Tetragonal Nb2PtNi from first principles

The starting structure is a calculated one from the Alexandria database (agm001242214).

Our DFT code relaxed the cell in r2SCAN, with our DFT code's soft PAW datasets, plane waves to 500 eV, Gaussian smearing of 0.1 eV. A copy was also relaxed with the hybrid HSE06 (our DFT code).

Computing times, on virtual CPUs of a shared Intel Xeon server
Method | k-points | One run
r2SCAN (our DFT code) | 9×9×9 | 44 s on 1 CPU
r2SCAN-L (VASP) | 9×9×9 | not given
rSCAN (GPAW) | 9×9×9 | not given
HSE06 (our DFT code) | 7×7×7 | 61 s on 2 CPUs
HSEsol+SOC (our DFT code) | 7×7×7 | 2.2 min on 8 CPUs
PBEsol+DMFT (w2dynamics) | 14×14×14 | not given
One run is the wall time to compute the 4-atom cell from scratch, at fixed geometry with those k-points, plus any analysis of its bands, orbitals and charges, which differs between methods. DMFT's k-points and times are for primitive cells, which can have fewer atoms, and one run covers its bands and all the iterations of its loop.

The properties listed below are for a state with no moment on Ni. The plasma energy is the unscreened one, from the bands' slopes on the Fermi surface, which was sampled on a fine grid of its own, and not on the k-mesh. It is not the plasmon's energy, which is shifted by transitions between bands. Among metals that have been measured, Drude fits to optical data mostly come within 10% of such values for simple and noble metals. They are up to about 40% lower for transition metals and their compounds, and lower still for strongly correlated ones. The mean over directions is a root mean square. Spin-orbit coupling can matter with Pt: in tests on metals with 5d elements, it lowered the plasma energy by 5% typically and 17% at most. The resistivity is only the part that phonons cause in a perfect, ordered crystal, by the Boltzmann equation with harmonic phonons and no thermal expansion. In tests, half of 74 compounds measured 1.1 to 2 times r2SCAN's value, or 1.2 to 2.1 times PBEsol's, in part from their defects. A quarter measured more, carbides often several times as much, and a few about a third less than was computed. Spin-orbit coupling is left out, and can matter with Pt: in tests with Ta, W, Re, Ir and Pt, leaving it out put the resistivity 4 to 36% low. The mean over directions is the inverse of the mean conductivity, and is near a polycrystal's value. HSE06 tends to make a metal's bands too wide and its moments too large, so a GGA is often nearer to measurement.

{"space_group": "P4/mmm (No. 123)", "abc_angstrom": [3.892, 3.892, 4.006], "angles": [90, 90, 90], "sites": [["Ni", "1a", 0, 0, 0], ["Nb", "2e", 0, 0.5, 0.5], ["Pt", "1c", 0.5, 0.5, 0]]}

Property | Method and value
Formation energy (eV/atom) | r2SCAN gives −0.433, HSE06 gives −0.447
Volume per atom (Å³) | r2SCAN gives 15.17, HSE06 gives 15.00
Resistivity from phonons at 300 K (mean over directions), in μΩ cm | r2SCAN gives 11.6
Drude plasma energy (mean over directions), in eV | r2SCAN gives 6.43

It has no band gap in r2SCAN, and the states at the Fermi level are mainly Nb d and Ni d. It has none in HSE06 or HSEsol+SOC either. Dynamical mean-field theory (PBEsol+DMFT in w2dynamics; U = 3 eV and J = 0.48 eV on Nb d; U = 8.5 eV and J = 0.93 eV on Ni d) describes the paramagnet at 600 K. Such results depend on U and J. The paramagnet is a Fermi liquid. It has a mass enhancement of 1.2 and no large unscreened d moment.

At 0 K, r2SCAN finds no imaginary vibration in a supercell of 108 atoms.